Orthorhombic HfZr2Ni3Sn3 from first principles

The starting structure is that of ZrNiSn (F-43m), with 1/3 of the Zr replaced by Hf in one ordered arrangement.

VASP relaxed the cell in PBE, with PBE PAW potentials (Ni, Zr_sv, Sn_d, Hf_pv), a 450 eV cutoff, Gaussian smearing of 0.02 eV. That geometry also served for G0W0@PBE (VASP) and r2SCAN+rVV10 (VASP). A copy was also relaxed with the machine-learned potential SevenNet-0.

Computing times, on virtual CPUs of a shared server
Method | k-points | One run
PBE (VASP) | 6×6×6 | 3.8 min on 2 CPUs
r2SCAN+rVV10 (VASP) | 6×6×6 | 9.4 min on 8 CPUs
PBE0 (VASP) | 3×3×3 | 6.9 min on 16 CPUs
G0W0@PBE (VASP) | 3×3×3 | 23 min on 16 CPUs
SevenNet-0 | n/a | under 1 s on 1 CPU
One run is the wall time to compute the 9-atom cell from scratch, at fixed geometry with those k-points, plus any analysis of its bands, orbitals and charges, which differs between methods.

The G0W0@PBE k-mesh misses a band edge, which was reached by a step of 0.46 eV along the PBE bands. The properties listed below are for a state with no moment on Ni.

{"space_group": "Imm2 (No. 44)", "abc_angstrom": [4.341, 13.021, 6.138], "angles": [90, 90, 90], "sites": [["Ni", "2b", 0, 0.5, 0.252], ["Ni", "4d", 0, 0.1659, 0.249], ["Zr", "4d", 0, 0.3331, 0.9999], ["Sn", "2a", 0, 0, 0.5007], ["Sn", "4d", 0, 0.3338, 0.4997], ["Hf", "2a", 0, 0, 0.0002]]}

Property | Method and value
Band gap (eV) | PBE gives 0.44, G0W0@PBE gives 0.81, r2SCAN+rVV10 gives 0.53
Formation energy (eV/atom) | PBE gives −0.673, SevenNet-0 gives −0.653
Volume per atom (Å³) | PBE gives 19.27, SevenNet-0 gives 19.34
Bulk modulus (GPa) | SevenNet-0 gives 119
Harmonic-mean hole mass (m_e) | PBE gives 0.60

In PBE the gap is indirect; the valence edge is mainly Zr d and Ni p. The hybrid PBE0 in the program VASP disagrees on the band gap, giving 1.26 eV.

At 0 K, SevenNet-0 finds no imaginary vibration in a supercell of 36 atoms.